Crystal record: MgLaZn2In (I-4m2)

The starting structure is a calculated one from the Alexandria database (agm005022131).

The geometry is from r2SCAN (our DFT code, 500 eV cutoff) under symmetry constraints. Single-point runs followed with the hybrid HSE12+SOC (our DFT code). Values from PBEsol (our DFT code) and the machine-learned potential PET-MAD-S 1.6 follow a separate relaxation.

Computing times, on virtual CPUs of a shared AMD EPYC server
Method | k-points | One run
r2SCAN (our DFT code) | 8×8×8 | 37 s on 1 CPU
r2SCAN (VASP) | 8×8×8 | not given
PBEsol (our DFT code) | 8×8×8 | 26 s on 1 CPU
MS0 (VASP) | 8×8×8 | not given
r2SCAN+D4+SOC (our DFT code) | 8×8×8 | 82 s on 1 CPU
HSE06 (our DFT code) | 8×8×8 | 65 s on 6 CPUs
HSE12+SOC (our DFT code) | 8×8×8 | 4.5 min on 16 CPUs
PET-MAD-S 1.6 | n/a | under 1 s on 1 CPU
One run is the wall time to compute the 5-atom cell from scratch, at fixed geometry with those k-points, plus any analysis of its bands, orbitals and charges, which differs between methods.

HSE12+SOC tends to make a metal's bands too wide and its moments too large, so a GGA is often nearer to measurement. HSE12 is a refit of the screened hybrid HSE06, with more exact exchange. The density of states is a broadened average over interpolated bands, and can be 20% or more from the value at the Fermi level itself.

The crystal is tetragonal (I-4m2). Its primitive cell in fractional coordinates:
a, b, c = 4.432, 4.432, 6.526 Å; α, β, γ = 109.85°, 70.15°, 90°
Mg 0.75 0.75 0.5
Zn 0.3936 0.6064 0.2128
Zn 0.6064 0.3936 0.7872
In 0.25 0.25 0.5
La 0 0 0

Property | r2SCAN | PBEsol | HSE12+SOC | PET-MAD-S 1.6
Formation energy (eV/atom) | −0.432 | −0.363 | n/a | −0.461
Volume per atom (Å³) | 22.49 | 21.84 | n/a | 21.97
Bulk modulus (GPa) | n/a | 65 | n/a | 63
Density of states at E_F (states/eV per atom) | 0.51 | 0.61 | 0.42 | n/a
Shear modulus (GPa) | n/a | 39 | n/a | 27
Debye temperature from elasticity (K) | n/a | 296 | n/a | 251
Highest phonon at Γ (cm⁻¹) | n/a | 239 | n/a | 229

It has no band gap in r2SCAN. It has none in HSE06 or HSE12+SOC either.

At 0 K, PBEsol finds no imaginary vibration at the zone centre.